Crystal record: HfTi2V2N5 (I4/mmm)

The starting structure is that of TiN (Fm-3m), with 1/5 of the Ti replaced by Hf and 2/5 of the Ti replaced by V in one ordered arrangement.

Method
We optimised the atoms and lattice with plane-wave r2SCAN in our DFT code, keeping the symmetry. We then ran the hybrid HSE06 (our DFT code) on the result. For comparison we relaxed it with PBEsol (our DFT code).

Computing times, on virtual CPUs of a shared AMD EPYC server
Method | k-points | One run
r2SCAN (our DFT code) | 10×10×10 | 65 s on 1 CPU
r2SCAN (VASP) | 10×10×10 | not given
PBEsol (our DFT code) | 10×10×10 | 48 s on 1 CPU
r2SCAN+SOC (our DFT code) | 10×10×10 | 81 s on 2 CPUs
HSE06 (our DFT code) | 10×10×10 | 28 s on 16 CPUs
One run is the wall time to compute the 10-atom cell from scratch, at fixed geometry with those k-points, plus any analysis of its bands, orbitals and charges, which differs between methods.

HSE06 tends to make a metal's bands too wide and its moments too large, so a GGA is often nearer to measurement. The density of states is a broadened average over interpolated bands, and can be 20% or more from the value at the Fermi level itself.

Structure
data_HfTi2V2N5
_symmetry_space_group_name_H-M 'I4/mmm'
_symmetry_Int_Tables_number 139
_cell_length_a 3.01
_cell_length_b 3.01
_cell_length_c 21.39
_cell_angle_alpha 90
_cell_angle_beta 90
_cell_angle_gamma 90
loop_
_atom_site_label
_atom_site_fract_x
_atom_site_fract_y
_atom_site_fract_z
N1 0 0 0.1024
N2 0 0 0.5
N3 0 0 0.2984
Ti1 0 0 0.1982
V1 0 0 0.3934
Hf1 0 0 0

Properties
Property | r2SCAN | HSE06 | PBEsol
Formation energy (eV/atom) | −1.591 | n/a | −1.569
Volume per atom (Å³) | 9.69 | n/a | 9.50
Bulk modulus (GPa) | n/a | n/a | 298
Density of states at E_F (states/eV per atom) | 0.55 | 0.42 | 0.54

It has no band gap in r2SCAN, and the states at the Fermi level are mainly V d. It has none in HSE06 either. The hybrid HISS in our DFT code has no result, as its electronic state failed the program's own checks. PBEsol+DMFT in the program w2dynamics has no result, as its moments came out too far above those with which the cell was relaxed.

Stability
At 0 K, PBEsol finds no imaginary vibration at the zone centre, though the machine-learned potential MACE-MPA-0 finds it unstable, with imaginary vibration in a supercell of 40 atoms (down to 32i cm⁻¹).